Relaxed structures: CdSnMoO6

Films of CdSnMoO6 with (11-20) faces were cut to different thicknesses. Each has the bulk's composition, and bare surfaces. The in-plane lattice was held at the bulk's, and all atoms relaxed.

The (11-20) surface of CdSnMoO6 (P312), 5.3 Å film, relaxed in PBE (VASP):
18
Lattice="4.8515 0 0 0 9.2497 0 0 0 17.7959" pbc="T T F"
O 1.74 3.223 6.289
O 1.208 6.329 6.767
O 1.093 9.035 6.802
Sn 2.288 4.678 7.4
Cd 0.776 1.805 7.599
Mo 1.795 7.752 7.791
O 3.334 6.237 8.069
O 3.906 3.066 8.428
O 3.244 8.75 8.495
O 1.608 4.125 9.301
O 0.945 7.691 9.368
O 1.517 1.612 9.726
Mo 3.057 3.127 10.005
Cd 4.075 6.43 10.197
Sn 2.564 0.053 10.396
O 3.644 1.704 11.029
O 3.759 4.41 10.994
O 3.112 7.848 11.507

The (11-20) surface of CdSnMoO6 (P312), 8.0 Å film, relaxed in PBE (VASP):
27
Lattice="4.8515 0 0 0 9.2497 0 0 0 20.466" pbc="T T F"
O 1.409 3.388 6.426
O 1.669 6.445 6.544
O 1.156 9.097 6.834
Sn 2.429 4.632 7.498
Cd 0.34 1.896 7.606
Mo 2.034 7.819 7.66
O 3.48 6.134 8.282
O 3.431 8.864 8.358
O 3.484 3.093 8.601
O 1.33 4.3 9.318
O 1.186 7.698 9.287
O 1.323 1.531 9.591
Mo 2.426 3.07 10.233
Cd 0 5.928 10.233
Sn 2.426 9.202 10.233
O 3.529 1.531 10.875
O 3.521 4.3 11.148
O 3.666 7.698 11.179
O 1.367 3.093 11.865
O 1.42 8.864 12.108
O 1.371 6.134 12.184
Mo 2.818 7.819 12.806
Cd 4.512 1.896 12.86
Sn 2.423 4.632 12.968
O 3.695 9.097 13.632
O 3.182 6.445 13.922
O 3.442 3.388 14.04

The (11-20) surface of CdSnMoO6 (P312), 10.7 Å film, relaxed in PBE (VASP):
36
Lattice="4.8515 0 0 0 9.2497 0 0 0 23.1361" pbc="T T F"
O 1.521 3.365 6.445
O 1.658 6.461 6.529
O 1.17 9.144 6.768
Sn 2.398 4.7 7.516
Cd 0.447 1.879 7.608
Mo 2.023 7.864 7.625
O 3.494 6.176 8.256
O 3.45 8.897 8.315
O 3.625 3.149 8.614
O 1.167 7.719 9.199
O 1.41 4.302 9.369
O 1.48 1.539 9.591
Mo 2.61 3.062 10.18
Cd 4.688 6.072 10.234
Sn 2.61 9.198 10.239
O 3.633 1.575 10.964
O 3.535 4.325 11.213
O 3.438 7.695 11.261
O 1.413 3.07 11.875
O 1.317 8.95 11.923
O 1.219 6.2 12.172
Cd 0.164 1.447 12.903
Sn 2.241 4.573 12.897
Mo 2.242 7.687 12.956
O 3.371 6.164 13.545
O 3.442 8.927 13.767
O 3.685 3.094 13.937
O 1.227 7.774 14.522
O 1.401 4.272 14.821
O 1.357 1.551 14.88
Mo 2.828 3.239 15.511
Cd 4.405 6.503 15.528
Sn 2.454 0.076 15.62
O 3.682 4.519 16.368
O 3.194 1.836 16.607
O 3.331 7.99 16.691
